ScZrIr2 (Cmmm)

ScZrIr2 was built from ScHfIr2 (Cmmm) by replacing Hf by Zr.

Method
Our DFT code relaxed the cell in r2SCAN, with our DFT code's soft PAW datasets, plane waves to 500 eV, Gaussian smearing of 0.1 eV. A copy was also relaxed with PBEsol (our DFT code).

Computing times, on virtual CPUs of a shared AMD EPYC server
Method | k-points | One run
r2SCAN (our DFT code) | 8×8×11 | 29 s on 1 CPU
PBEsol (our DFT code) | 8×8×11 | 28 s on 1 CPU
r2SCAN+SOC (VASP) | 8×8×11 | not given
mBEEF (VASP) | 8×8×11 | not given
HSE06 (our DFT code) | 7×7×9 | 40 s on 4 CPUs
One run is the wall time to compute the 4-atom cell from scratch, at fixed geometry with those k-points, plus any analysis of its bands, orbitals and charges, which differs between methods.

The plasma energy is the unscreened one, from the bands' slopes on the Fermi surface, which was sampled on a fine grid of its own, and not on the k-mesh. It is not the plasmon's energy, which is shifted by transitions between bands. Among metals that have been measured, Drude fits to optical data mostly come within 10% of such values for simple and noble metals. They are up to about 40% lower for transition metals and their compounds, and lower still for strongly correlated ones. The mean over directions is a root mean square. Spin-orbit coupling can matter with Ir: in tests on metals with 5d elements, it lowered the plasma energy by 5% typically and 17% at most. The resistivity is only the part that phonons cause in a perfect, ordered crystal, by the Boltzmann equation with harmonic phonons and no thermal expansion. In tests, half of 74 compounds measured 1.1 to 2 times r2SCAN's value, or 1.2 to 2.1 times PBEsol's, in part from their defects. A quarter measured more, carbides often several times as much, and a few about a third less than was computed. Spin-orbit coupling is left out, and can matter with Ir: in tests with Ta, W, Re, Ir and Pt, leaving it out put the resistivity 4 to 36% low. The mean over directions is the inverse of the mean conductivity, and is near a polycrystal's value.

Structure
The crystal is orthorhombic (Cmmm). Its primitive cell in POSCAR format:
ScZrIr2
1.0
3.1401 -3.486 0
3.1401 3.486 0
0 0 3.1481
Sc Zr Ir
1 1 2
Direct
0 0 0
0.5 0.5 0
0 0.5 0.5
0.5 0 0.5

Properties
Property | Method and value
Formation energy (eV/atom) | r2SCAN gives −1.012, PBEsol gives −0.897
Volume per atom (Å³) | r2SCAN gives 17.23, PBEsol gives 16.85
Resistivity from phonons at 300 K (mean over directions), in μΩ cm | r2SCAN gives 16.0, PBEsol gives 14.2
Drude plasma energy (mean over directions), in eV | r2SCAN gives 5.45, PBEsol gives 5.61

It has no band gap in r2SCAN, and the states at the Fermi level are mainly Ir d and Zr d. It has none in HSE06 either.

Stability
At 0 K, r2SCAN finds no imaginary vibration in a supercell of 144 atoms. The machine-learned potential MACE-MPA-0 relaxes the crystal into a higher symmetry, or very nearly so.